Crystal record: LaPdPb (P-6m2)

LaPdPb was derived from LaPdGa (P-6m2) by replacing Ga by Pb.

Method
Structure relaxed by r2SCAN in our DFT code. Also run on that structure: the hybrid HSE06 (our DFT code). Relaxed separately: PBEsol (GPAW).

Computing times, on virtual CPUs of a shared AMD EPYC server
Method | k-points | One run
r2SCAN (our DFT code) | 9×9×9 | 28 s on 1 CPU
r2SCAN (GPAW) | 9×9×9 | not given
PBEsol (GPAW) | 9×9×9 | not given
TPSS (VASP) | 9×9×9 | not given
SCAN+rVV10 (VASP) | 9×9×9 | not given
HSE06 (our DFT code) | 7×7×7 | 46 s on 2 CPUs
RPA@r2SCAN (VASP) | n/a | not given
One run is the wall time to compute the 3-atom cell from scratch, at fixed geometry with those k-points, plus any analysis of its bands, orbitals and charges, which differs between methods. The RPA's time for a cell covers about twenty starts of its program, on the primitive cell and several k-meshes, which count as one run.

A machine-learned potential finds that this structure, once disturbed, distorts and gains at least 6 meV per atom. The Fermi velocity is from interpolated bands, which at times puts it 10 to 20% too low. HSE06 tends to make a metal's bands too wide and its moments too large, so a GGA is often nearer to measurement. The density of states is a broadened average over interpolated bands, and can be 20% or more from the value at the Fermi level itself. A review of the runs doubts the formation energy from PBEsol (CP2K), as the pseudopotential, basis or grid may have caused an error.

Structure
The crystal is hexagonal (P-6m2). Its primitive cell in POSCAR format:
LaPdPb
1.0
4.8166 0 0
-2.4083 4.1713 0
0 0 3.8857
Pb Pd La
1 1 1
Direct
0.6667 0.3333 0.5
0.3333 0.6667 0.5
0 0 0

Stability
At 0 K, local-orbital PBEsol in the program CP2K finds no imaginary vibration at the zone centre, though the machine-learned potential PET-OMAD-S finds it unstable, with imaginary vibration in a supercell of 48 atoms (down to 34i cm⁻¹). The RPA's numerical error is about 5 meV per atom in a crystal with a clear gap and 15 in one without, or at times three times that, so it doesn't resolve smaller differences. In RPA@r2SCAN (VASP), at the r2SCAN geometry, this crystal's formation energy from the elements is −0.766 eV/atom.

Properties
Property | Method and value
Formation energy (eV/atom) | r2SCAN gives −0.834, PBEsol gives −0.730
Volume per atom (Å³) | r2SCAN gives 26.02, PBEsol gives 24.93
Density of states at E_F (states/eV per atom) | r2SCAN gives 0.36, HSE06 gives 0.29, PBEsol gives 0.43
Mean Fermi velocity (10⁵ m/s) | r2SCAN gives 5.7, HSE06 gives 6.7, PBEsol gives 4.8

It has no band gap in r2SCAN. It has none in HSE06 either. With 12×12×12 k-points in place of 9×9×9, r2SCAN gives a density of states at E_F of 0.39 states/eV per atom.